Computed properties of LuMg5Pd3Zn3 (Imm2)

This crystal was derived from Sc2PdZn (Fm-3m) by replacing 83.3% of the Sc by Mg in an ordered pattern, then replacing Sc by Lu.

We optimised the atoms and lattice with plane-wave PBEsol, keeping the symmetry. For comparison we relaxed it with the hybrid HSE06, the machine-learned potential PET-OMat-S and the hybrid HISS.

Computing times, on virtual CPUs of a shared Intel Xeon server
Method | k-points | One run
PBEsol | 7×7×7 | 4.4 min on 1 CPU
r2SCAN | 7×7×7 | 3.7 min on 2 CPUs
HSE06 | 7×7×7 | 3.5 min on 16 CPUs
HISS | 7×7×7 | 4.2 min on 16 CPUs
PET-OMat-S | n/a | 1 s on 1 CPU
One run is the wall time to compute the 12-atom cell from scratch, at fixed geometry with those k-points, plus any analysis of its bands, orbitals and charges, which differs between methods.

HSE06 tends to make a metal's bands too wide and its moments too large, so a GGA is often nearer to measurement. HISS tends to make a metal's bands too wide and its moments too large, so a GGA is often nearer to measurement. HISS is a doubly range-separated hybrid on PBE, with exact exchange only at middle range. The density of states is a broadened average over interpolated bands, and can be 20% or more from the value at the Fermi level itself.

Property | Method and value
Formation energy (eV/atom) | PBEsol gives −0.419, HSE06 gives −0.497, PET-OMat-S gives −0.443
Volume per atom (Å³) | PBEsol gives 16.93, HSE06 gives 17.58, PET-OMat-S gives 17.63, HISS gives 17.55
Density of states within 0.4 eV of E_F (states/eV per atom) | PBEsol gives 0.38, HSE06 gives 0.31, HISS gives 0.30
Highest phonon at Γ (cm⁻¹) | PBEsol gives 276, PET-OMat-S gives 258

It has no band gap in PBEsol. It has none in HSE06 or HISS either.

At 0 K, PBEsol finds a vibration that is very soft or unstable, though r2SCAN in a DFT program finds no imaginary vibration at the zone centre.

{"space_group": "Imm2 (No. 44)", "abc_angstrom": [4.595, 13.704, 6.452], "angles": [90, 90, 90], "sites": [["Mg", "4d", 0, 0.1645, 0.2488], ["Mg", "2b", 0, 0.5, 0.2523], ["Mg", "4d", 0, 0.1686, 0.7498], ["Lu", "2b", 0.5, 0, 0.2518], ["Zn", "4d", 0, 0.3289, 0.4885], ["Zn", "2a", 0, 0, 0.5211], ["Pd", "4d", 0, 0.3324, 0.0041], ["Pd", "2a", 0, 0, 0.9922]]}